Computed properties of ZrTa2N4 (Cmcm)

The starting structure is a calculated one from the Alexandria database (agm006077620).

Method
The geometry is from r2SCAN (our DFT code, 500 eV cutoff) under symmetry constraints. Values from the machine-learned potential MACE-MPA-0 and the hybrid HSE06 (our DFT code) follow a separate relaxation.

Computing times, on virtual CPUs of a shared AMD EPYC server
Method | k-points | One run
r2SCAN (our DFT code) | 11×11×3 | 76 s on 1 CPU
r2SCAN (VASP) | 11×11×3 | not given
r2SCAN+D3(BJ) (our DFT code) | 11×11×3 | 63 s on 1 CPU
HSE06 (our DFT code) | 10×10×3 | 60 s on 8 CPUs
MACE-MPA-0 | n/a | under 1 s on 1 CPU
One run is the wall time to compute the 14-atom cell from scratch, at fixed geometry with those k-points, plus any analysis of its bands, orbitals and charges, which differs between methods.

HSE06 tends to make a metal's bands too wide and its moments too large, so a GGA is often nearer to measurement. The density of states is a broadened average over interpolated bands, and can be 20% or more from the value at the Fermi level itself.

Structure
The crystal is orthorhombic (Cmcm). Its primitive cell in POSCAR format:
ZrTa2N4
1.0
1.513 -5.0379 0
1.513 5.0379 0
0 0 10.2701
N Zr Ta
8 2 4
Direct
0 0 0
0 0 0.5
0.5374 0.4626 0.25
0.4626 0.5374 0.75
0.7261 0.2739 0.6183
0.2739 0.7261 0.3817
0.2739 0.7261 0.1183
0.7261 0.2739 0.8817
0.876 0.124 0.25
0.124 0.876 0.75
0.6285 0.3715 0.0717
0.3715 0.6285 0.9283
0.3715 0.6285 0.5717
0.6285 0.3715 0.4283

Stability
At 0 K, PBEsol in our DFT code finds it unstable, with imaginary vibration at the zone centre (down to 55i cm⁻¹).

Properties
Property | r2SCAN | MACE-MPA-0 | HSE06
Formation energy (eV/atom) | −1.445 | −1.280 | −1.321
Bulk modulus (GPa) | n/a | 257 | n/a
Density of states within 0.4 eV of E_F (states/eV per atom) | 0.37 | n/a | 0.31